Relaxed structures: In3AlN4

In In3AlN4, every N atom was replaced by P or As. Each began in the structure of In3AlN4, and the atoms and the lattice relaxed within its symmetry.

In3AlP4 (R3m), relaxed in r2SCAN+D3(BJ) (VASP):
{"group": "R3m", "cell": {"a": 4.078, "c": 40.032}, "sites": [["Al", "3a", 0, 0, 0.5], ["In", "3a", 0, 0, 0.2474], ["In", "3a", 0, 0, 0.7523], ["In", "3a", 0, 0, 0.9999], ["P", "3a", 0, 0, 0.1836], ["P", "3a", 0, 0, 0.4413], ["P", "3a", 0, 0, 0.6889], ["P", "3a", 0, 0, 0.9366]]}

In3AlAs4 (R3m), relaxed in r2SCAN+D3(BJ) (VASP):
{"group": "R3m", "cell": {"a": 4.221, "c": 41.424}, "sites": [["Al", "3a", 0, 0, 0.4999], ["As", "3a", 0, 0, 0.0634], ["As", "3a", 0, 0, 0.3111], ["As", "3a", 0, 0, 0.5588], ["As", "3a", 0, 0, 0.8163], ["In", "3a", 0, 0, 0.0001], ["In", "3a", 0, 0, 0.2479], ["In", "3a", 0, 0, 0.7525]]}
